Relaxed structures: ThFe2Si2

Films of ThFe2Si2 with (100) faces were cut to different thicknesses. Each has the bulk's composition, and bare surfaces. Indices refer to the conventional cell of the ordered crystal (I4/mmm). The in-plane lattice was held at the bulk's, and all atoms relaxed.

ThFe2Si2 (I4/mmm), relaxed in PBEsol:
{"group": "I4/mmm", "cell": {"a": 4.001, "c": 9.514}, "sites": [["Fe", "4d", 0, 0.5, 0.25], ["Si", "4e", 0, 0, 0.3618], ["Th", "2a", 0, 0, 0]]}

The (100) surface of ThFe2Si2 (I4/mmm), 4.0 Å film, spin-polarized, relaxed in PBEsol:
10
Lattice="4.0005 0 0 0 9.5136 0 0 0 15.0003" pbc="T T F"
Si 2 1.28 6.135
Si 2 8.234 6.135
Fe 0 2.237 6.87
Fe 0 7.277 6.87
Th 2 4.757 6.977
Th 0 0 8.023
Fe 2 2.52 8.13
Fe 2 6.994 8.13
Si 0 3.477 8.865
Si 0 6.037 8.865

The (100) surface of ThFe2Si2 (I4/mmm), 6.0 Å film, spin-polarized, relaxed in PBEsol:
15
Lattice="4.0005 0 0 0 9.5136 0 0 0 17.0005" pbc="T T F"
Si 2 1.344 6.483
Th 2 4.757 6.5
Si 2 8.169 6.483
Fe 0 2.447 6.6
Fe 0 7.067 6.6
Th 0 0 8.5
Fe 2 2.462 8.5
Si 0 3.541 8.5
Si 0 5.972 8.5
Fe 2 7.052 8.5
Fe 0 2.447 10.401
Fe 0 7.067 10.401
Si 2 1.344 10.517
Th 2 4.757 10.501
Si 2 8.169 10.517

The (100) surface of ThFe2Si2 (I4/mmm), 8.0 Å film, relaxed in PBEsol:
20
Lattice="4.0005 0 0 0 9.5136 0 0 0 19.0008" pbc="T T F"
Si 2 1.607 6.404
Si 2 7.907 6.404
Th 2 4.757 6.495
Fe 0 2.649 6.68
Fe 0 6.864 6.68
Th 0 0 8.202
Fe 2 2.506 8.511
Fe 2 7.007 8.511
Si 0 3.543 8.7
Si 0 5.971 8.7
Si 2 1.214 10.3
Si 2 8.299 10.3
Fe 0 2.25 10.49
Fe 0 7.263 10.49
Th 2 4.757 10.799
Fe 2 2.108 12.321
Fe 2 7.406 12.321
Th 0 0 12.506
Si 0 3.15 12.597
Si 0 6.364 12.597
